Relaxed structures: BiTaO4

In BiTaO4, one Ta atom in 4 (site 1 of 2) was replaced by Rh or Ce. All runs used one cell of 24 atoms, in which the atoms and the lattice relaxed.

Rh substituting for Ta (site 1 of 2) in BiTaO4 (P-1), 1 in 4, spin-polarized, relaxed in PBEsol (our DFT code):
24
Lattice="5.5114 0.0151 0.0096 -0.4248 7.6168 0.0198 0.0032 -1.6437 7.5094" pbc="T T T"
O 1.594 5.087 0.413
Bi 3.68 6.554 0.801
O 5.203 0.945 1.021
O 2.654 0.546 1.358
Ta 3.823 2.347 1.515
O 4.971 3.806 1.685
O 2.111 2.985 2.147
Rh 1.109 4.677 2.298
O -0.098 6.231 2.515
O 2.584 5.686 2.765
Bi 1.076 0.675 2.938
O 4.328 1.758 3.383
O 0.683 4.281 4.174
Bi 4.114 5.309 4.532
O 2.478 0.229 4.748
O 5.177 -0.289 5.062
Ta 3.984 1.333 5.24
O 2.986 3.037 5.385
O 0.196 2.119 5.895
Ta 1.27 3.682 6.065
O 2.459 5.444 6.257
O -0.184 5.007 6.488
Bi 1.434 -0.511 6.661
O 3.446 0.919 7.12

Rh substituting for Ta (site 1 of 2) in BiTaO4 (P-1), 1 in 4, spin-polarized, relaxed in r2SCAN (VASP):
24
Lattice="5.546 0.0177 0.0094 -0.4239 7.6527 -0.0133 0.0022 -1.6843 7.558" pbc="T T T"
O 1.562 5.105 0.38
Bi 3.737 6.611 0.745
O 5.237 0.927 1.041
O 2.674 0.539 1.365
Ta 3.852 2.349 1.524
O 5.012 3.803 1.704
O 2.145 3.007 2.128
Rh 1.123 4.699 2.289
O -0.104 6.27 2.509
O 2.566 5.712 2.73
Bi 1.095 0.657 2.945
O 4.327 1.733 3.4
O 0.697 4.323 4.186
Bi 4.178 5.333 4.533
O 2.501 0.183 4.785
O 5.218 -0.311 5.094
Ta 4.009 1.311 5.262
O 2.977 2.989 5.43
O 0.176 2.133 5.882
Ta 1.276 3.675 6.088
O 2.465 5.443 6.287
O -0.208 5.011 6.486
Bi 1.475 -0.533 6.695
O 3.5 0.865 7.163

Ce substituting for Ta (site 1 of 2) in BiTaO4 (P-1), 1 in 4, spin-polarized, relaxed in PBEsol (our DFT code):
24
Lattice="5.5049 0.0523 0.0084 -0.3713 7.8375 0.2299 -0.0089 -1.4878 7.6662" pbc="T T T"
O 1.825 5.295 0.497
O 5.362 1.178 1.099
Bi 3.738 6.642 1.203
O 2.758 0.523 1.347
Ta 3.874 2.377 1.46
O 4.626 4.106 1.604
O 2.154 2.783 2.316
Ce 1.073 4.664 2.499
O -0.159 6.556 2.786
Bi 1.147 0.704 2.948
O 2.736 5.978 3.148
O 4.513 1.994 3.505
O 0.449 4.468 4.569
O 2.557 0.535 4.91
Bi 4.075 5.838 4.951
O 5.211 -0.029 5.271
Ta 4.021 1.684 5.333
O 2.943 3.327 5.517
O 0.184 2.37 6.237
Ta 1.245 3.956 6.334
O 2.379 5.78 6.359
Bi 1.466 -0.359 6.777
O -0.115 5.338 6.903
O 3.435 1.118 7.28

Ce substituting for Ta (site 1 of 2) in BiTaO4 (P-1), 1 in 4, spin-polarized, relaxed in r2SCAN (VASP):
24
Lattice="5.5502 0.0472 -0.0135 -0.3828 7.8842 0.1782 -0.0377 -1.55 7.7164" pbc="T T T"
O 1.795 5.362 0.443
O 5.347 1.12 1.105
Bi 3.796 6.733 1.171
O 2.754 0.504 1.361
Ta 3.89 2.381 1.445
O 4.699 4.071 1.603
O 2.142 2.824 2.219
Ce 1.101 4.72 2.47
O -0.098 6.613 2.729
Bi 1.152 0.72 2.937
O 2.828 6.004 3.131
O 4.439 1.949 3.51
O 0.444 4.481 4.545
O 2.538 0.459 4.947
Bi 4.096 5.824 4.961
O 5.215 -0.09 5.274
Ta 4.008 1.626 5.335
O 2.907 3.26 5.532
O 0.132 2.36 6.225
Ta 1.221 3.925 6.327
O 2.384 5.768 6.342
Bi 1.482 -0.41 6.787
O -0.157 5.331 6.868
O 3.441 1.043 7.307
